Relaxed structures: MgPb4S3Se2

In MgPb4S3Se2, every Mg atom was replaced by Be, Zn or Cd. Each began in the structure of MgPb4S3Se2, and the atoms and the lattice relaxed within its symmetry.

MgPb4S3Se2 (I4/mmm), unstable to distortion according to a learned potential, relaxed in PBEsol:
{"group": "I4/mmm", "cell": {"a": 4.19, "c": 29.182}, "sites": [["Mg", "2a", 0, 0, 0], ["Pb", "4e", 0, 0, 0.1963], ["Pb", "4e", 0, 0, 0.4067], ["S", "2b", 0, 0, 0.5], ["S", "4e", 0, 0, 0.0867], ["Se", "4e", 0, 0, 0.2981]]}

MgPb4S3Se2 (I4/mmm), unstable to distortion according to a learned potential, relaxed in r2SCAN:
{"group": "I4/mmm", "cell": {"a": 4.241, "c": 29.614}, "sites": [["Mg", "2a", 0, 0, 0], ["Pb", "4e", 0, 0, 0.1974], ["Pb", "4e", 0, 0, 0.4081], ["S", "2b", 0, 0, 0.5], ["S", "4e", 0, 0, 0.0848], ["Se", "4e", 0, 0, 0.2974]]}

BePb4S3Se2 (I4/mmm), unstable to distortion according to a learned potential, relaxed in PBEsol:
{"group": "I4/mmm", "cell": {"a": 4.188, "c": 28.833}, "sites": [["Be", "2a", 0, 0, 0], ["Pb", "4e", 0, 0, 0.1951], ["Pb", "4e", 0, 0, 0.4113], ["S", "2b", 0, 0, 0.5], ["S", "4e", 0, 0, 0.0718], ["Se", "4e", 0, 0, 0.2944]]}

BePb4S3Se2 (I4/mmm), unstable to distortion according to a learned potential, relaxed in r2SCAN:
{"group": "I4/mmm", "cell": {"a": 4.263, "c": 29.549}, "sites": [["Be", "2a", 0, 0, 0], ["Pb", "4e", 0, 0, 0.1975], ["Pb", "4e", 0, 0, 0.4142], ["S", "2b", 0, 0, 0.5], ["S", "4e", 0, 0, 0.0694], ["Se", "4e", 0, 0, 0.2937]]}

ZnPb4S3Se2 (I4/mmm), unstable to distortion according to a learned potential, relaxed in PBEsol:
{"group": "I4/mmm", "cell": {"a": 4.205, "c": 28.929}, "sites": [["Pb", "4e", 0, 0, 0.1961], ["Pb", "4e", 0, 0, 0.4093], ["S", "2b", 0, 0, 0.5], ["S", "4e", 0, 0, 0.0803], ["Se", "4e", 0, 0, 0.2968], ["Zn", "2a", 0, 0, 0]]}

ZnPb4S3Se2 (I4/mmm), unstable to distortion according to a learned potential, relaxed in r2SCAN:
{"group": "I4/mmm", "cell": {"a": 4.268, "c": 29.512}, "sites": [["Pb", "4e", 0, 0, 0.1979], ["Pb", "4e", 0, 0, 0.4115], ["S", "2b", 0, 0, 0.5], ["S", "4e", 0, 0, 0.0782], ["Se", "4e", 0, 0, 0.2958], ["Zn", "2a", 0, 0, 0]]}

CdPb4S3Se2 (I4/mmm), unstable to distortion according to a learned potential, relaxed in HSE06:
{"group": "I4/mmm", "cell": {"a": 4.267, "c": 29.668}, "sites": [["Cd", "2a", 0, 0, 0], ["Pb", "4e", 0, 0, 0.1986], ["Pb", "4e", 0, 0, 0.4085], ["S", "2b", 0, 0, 0.5], ["S", "4e", 0, 0, 0.0869], ["Se", "4e", 0, 0, 0.2979]]}

CdPb4S3Se2 (I4/mmm), unstable to distortion according to a learned potential, relaxed in PBEsol:
{"group": "I4/mmm", "cell": {"a": 4.21, "c": 29.209}, "sites": [["Cd", "2a", 0, 0, 0], ["Pb", "4e", 0, 0, 0.1968], ["Pb", "4e", 0, 0, 0.4066], ["S", "2b", 0, 0, 0.5], ["S", "4e", 0, 0, 0.0885], ["Se", "4e", 0, 0, 0.2986]]}

CdPb4S3Se2 (I4/mmm), unstable to distortion according to a learned potential, relaxed in r2SCAN:
{"group": "I4/mmm", "cell": {"a": 4.266, "c": 29.638}, "sites": [["Cd", "2a", 0, 0, 0], ["Pb", "4e", 0, 0, 0.1978], ["Pb", "4e", 0, 0, 0.4079], ["S", "2b", 0, 0, 0.5], ["S", "4e", 0, 0, 0.0874], ["Se", "4e", 0, 0, 0.298]]}

CdPb4S3Se2 (I4/mmm), held on the lattice of MgPb4S3Se2, relaxed in HSE06:
{"group": "I4/mmm", "cell": {"a": 4.239, "c": 29.65}, "sites": [["Cd", "2a", 0, 0, 0], ["Pb", "4e", 0, 0, 0.1982], ["Pb", "4e", 0, 0, 0.4082], ["S", "2b", 0, 0, 0.5], ["S", "4e", 0, 0, 0.0872], ["Se", "4e", 0, 0, 0.2979]]}

CdPb4S3Se2 (I4/mmm), held on the lattice of MgPb4S3Se2, relaxed in PBEsol:
{"group": "I4/mmm", "cell": {"a": 4.19, "c": 29.182}, "sites": [["Cd", "2a", 0, 0, 0], ["Pb", "4e", 0, 0, 0.1965], ["Pb", "4e", 0, 0, 0.4064], ["S", "2b", 0, 0, 0.5], ["S", "4e", 0, 0, 0.0887], ["Se", "4e", 0, 0, 0.2985]]}

CdPb4S3Se2 (I4/mmm), held on the lattice of MgPb4S3Se2, relaxed in r2SCAN:
{"group": "I4/mmm", "cell": {"a": 4.24, "c": 29.619}, "sites": [["Cd", "2a", 0, 0, 0], ["Pb", "4e", 0, 0, 0.1975], ["Pb", "4e", 0, 0, 0.4076], ["S", "2b", 0, 0, 0.5], ["S", "4e", 0, 0, 0.0876], ["Se", "4e", 0, 0, 0.298]]}
